Ag12InSn2 (I4/m)

Ag12InSn2 was modelled from Ag4In (I4/m) by replacing 66.7% of the In by Sn in an ordered pattern.

We optimised the atoms and lattice with plane-wave r2SCAN in VASP, keeping the symmetry. For comparison we relaxed it with PBEsol (VASP) and the machine-learned potential PET-OMat-S.

Computing times, on virtual CPUs of a shared AMD EPYC server
Method | k-points | One run
r2SCAN (VASP) | 6×6×6 | 2.8 min on 12 CPUs
PBEsol (VASP) | 6×6×6 | 3.3 min on 4 CPUs
SCAN+rVV10 (VASP) | 6×6×6 | 5.4 min on 8 CPUs
PET-OMat-S | n/a | under 1 s on 1 CPU
One run is the wall time to compute the 15-atom cell from scratch, at fixed geometry with those k-points, plus any analysis of its bands, orbitals and charges, which differs between methods.

The density of states is a broadened average over interpolated bands, and can be 20% or more from the value at the Fermi level itself.

Tetragonal, I4/m (No. 87), with a = 6.630 Å, c = 12.551 Å
Ag 16i (0.102, 0.304, 0.3340), 8h (0.103, 0.305, 0)
Sn 4e (0, 0, 0.1677)
In 2b (0, 0, 1/2)

Property | r2SCAN | PBEsol | PET-OMat-S
Formation energy (eV/atom) | 0.001 | −0.041 | −0.027
Volume per atom (Å³) | 18.39 | 17.71 | 19.00
Bulk modulus (GPa) | n/a | n/a | 79
Density of states within 0.4 eV of E_F (states/eV per atom) | 0.26 | 0.26 | n/a

It has no band gap in r2SCAN.

At 0 K, PET-OMat-S finds no imaginary vibration in a supercell of 60 atoms.